Relaxed structures: PdCu4

Films of PdCu4 with (010) faces were cut to different thicknesses. Each has the bulk's composition, and bare surfaces. The in-plane lattice was held at the bulk's, and all atoms relaxed.

The (010) surface of PdCu4 (C2/m), 3.7 Å film, relaxed in r2SCAN:
10
Lattice="5.7705 0.0095 0 0.0039 5.7622 0 0 0 14.8278" pbc="T T F"
Pd 2.887 2.886 6.448
Cu 1.727 0.544 6.579
Cu 5.23 1.733 6.578
Cu 0.544 4.039 6.578
Cu 4.047 5.228 6.579
Cu 3.428 1.163 8.249
Cu 1.16 2.342 8.249
Cu 4.614 3.43 8.249
Cu 2.347 4.609 8.249
Pd 0 0 8.38

The (010) surface of PdCu4 (C2/m), 3.7 Å film, relaxed in PBEsol:
10
Lattice="5.7425 0.0095 0 0.0039 5.7352 0 0 0 14.8278" pbc="T T F"
Pd 2.873 2.872 6.458
Cu 1.72 0.543 6.577
Cu 5.203 1.726 6.577
Cu 0.544 4.019 6.577
Cu 4.027 5.201 6.577
Cu 3.413 1.156 8.251
Cu 1.153 2.329 8.251
Cu 4.593 3.416 8.251
Cu 2.333 4.588 8.251
Pd 0 0 8.37

The (010) surface of PdCu4 (C2/m), 3.7 Å film, relaxed in r2SCAN+rVV10:
10
Lattice="5.7457 0.0099 0 0.0042 5.7372 0 0 0 14.8278" pbc="T T F"
Pd 2.875 2.874 6.446
Cu 1.719 0.54 6.577
Cu 5.21 1.725 6.576
Cu 0.54 4.022 6.576
Cu 4.031 5.208 6.577
Cu 3.411 1.158 8.251
Cu 1.156 2.334 8.251
Cu 4.594 3.413 8.251
Cu 2.339 4.589 8.251
Pd 0 0 8.382

The (010) surface of PdCu4 (C2/m), 5.5 Å film, relaxed in r2SCAN:
15
Lattice="5.7705 0.0095 0 0.0039 5.7622 0 0 0 16.6556" pbc="T T F"
Pd 2.887 2.886 6.43
Cu 1.763 0.544 6.582
Cu 5.23 1.77 6.581
Cu 0.544 4.002 6.581
Cu 4.011 5.228 6.582
Pd 0 0 8.328
Cu 3.445 1.186 8.328
Cu 1.182 2.325 8.328
Cu 4.592 3.447 8.328
Cu 2.33 4.586 8.328
Cu 1.763 0.544 10.073
Cu 5.23 1.77 10.075
Cu 0.544 4.002 10.075
Cu 4.011 5.228 10.073
Pd 2.887 2.886 10.226

The (010) surface of PdCu4 (C2/m), 5.5 Å film, relaxed in PBEsol:
15
Lattice="5.7425 0.0095 0 0.0039 5.7352 0 0 0 16.6556" pbc="T T F"
Pd 2.873 2.872 6.445
Cu 1.752 0.541 6.583
Cu 5.205 1.759 6.582
Cu 0.541 3.986 6.582
Cu 3.995 5.204 6.583
Pd 0 0 8.328
Cu 3.43 1.178 8.328
Cu 1.174 2.313 8.328
Cu 4.572 3.432 8.328
Cu 2.317 4.567 8.328
Cu 1.752 0.541 10.073
Cu 5.205 1.759 10.074
Cu 0.541 3.986 10.074
Cu 3.995 5.204 10.073
Pd 2.873 2.872 10.211

The (010) surface of PdCu4 (C2/m), 5.5 Å film, relaxed in r2SCAN+rVV10:
15
Lattice="5.7457 0.0099 0 0.0042 5.7372 0 0 0 16.6556" pbc="T T F"
Pd 2.875 2.874 6.434
Cu 1.754 0.54 6.579
Cu 5.21 1.761 6.578
Cu 0.54 3.987 6.578
Cu 3.996 5.208 6.579
Pd 0 0 8.328
Cu 3.428 1.179 8.328
Cu 1.176 2.317 8.328
Cu 4.574 3.43 8.328
Cu 2.322 4.568 8.328
Cu 1.754 0.54 10.076
Cu 5.21 1.761 10.077
Cu 0.54 3.987 10.077
Cu 3.996 5.208 10.076
Pd 2.875 2.874 10.222

The (010) surface of PdCu4 (C2/m), 7.3 Å film, relaxed in r2SCAN:
20
Lattice="5.7705 0.0095 0 0.0039 5.7622 0 0 0 18.4834" pbc="T T F"
Pd 2.887 2.886 6.451
Cu 1.756 0.551 6.562
Cu 5.224 1.763 6.561
Cu 0.551 4.009 6.561
Cu 4.018 5.221 6.562
Pd 0 0 8.316
Cu 3.433 1.15 8.313
Cu 1.148 2.336 8.313
Cu 4.626 3.436 8.313
Cu 2.341 4.621 8.313
Cu 1.739 0.55 10.17
Cu 5.224 1.745 10.171
Pd 2.887 2.886 10.168
Cu 0.55 4.027 10.171
Cu 4.035 5.222 10.17
Cu 3.434 1.132 11.922
Cu 1.131 2.335 11.921
Cu 4.644 3.437 11.921
Cu 2.34 4.639 11.922
Pd 0 0 12.032

The (010) surface of PdCu4 (C2/m), 7.3 Å film, relaxed in PBEsol:
20
Lattice="5.7425 0.0095 0 0.0039 5.7352 0 0 0 18.4834" pbc="T T F"
Pd 2.873 2.872 6.469
Cu 1.746 0.548 6.57
Cu 5.199 1.753 6.569
Cu 0.548 3.992 6.569
Cu 4.001 5.197 6.57
Pd 0 0 8.321
Cu 3.419 1.145 8.318
Cu 1.143 2.323 8.318
Cu 4.603 3.422 8.318
Cu 2.327 4.599 8.318
Cu 1.73 0.55 10.165
Cu 5.197 1.736 10.166
Pd 2.873 2.872 10.162
Cu 0.55 4.008 10.166
Cu 4.016 5.195 10.165
Cu 3.417 1.129 11.914
Cu 1.128 2.325 11.914
Cu 4.619 3.42 11.914
Cu 2.329 4.615 11.914
Pd 0 0 12.015

The (010) surface of PdCu4 (C2/m), 7.3 Å film, relaxed in r2SCAN+rVV10:
20
Lattice="5.7457 0.0099 0 0.0042 5.7372 0 0 0 18.4834" pbc="T T F"
Pd 2.875 2.874 6.456
Cu 1.747 0.546 6.564
Cu 5.203 1.754 6.563
Cu 0.546 3.993 6.563
Cu 4.003 5.201 6.564
Pd 0 0 8.32
Cu 3.418 1.145 8.315
Cu 1.143 2.327 8.316
Cu 4.607 3.42 8.316
Cu 2.332 4.602 8.315
Cu 1.732 0.547 10.168
Cu 5.203 1.738 10.168
Pd 2.875 2.874 10.163
Cu 0.547 4.009 10.168
Cu 4.018 5.2 10.168
Cu 3.417 1.129 11.92
Cu 1.128 2.327 11.919
Cu 4.622 3.42 11.919
Cu 2.333 4.618 11.92
Pd 0 0 12.027
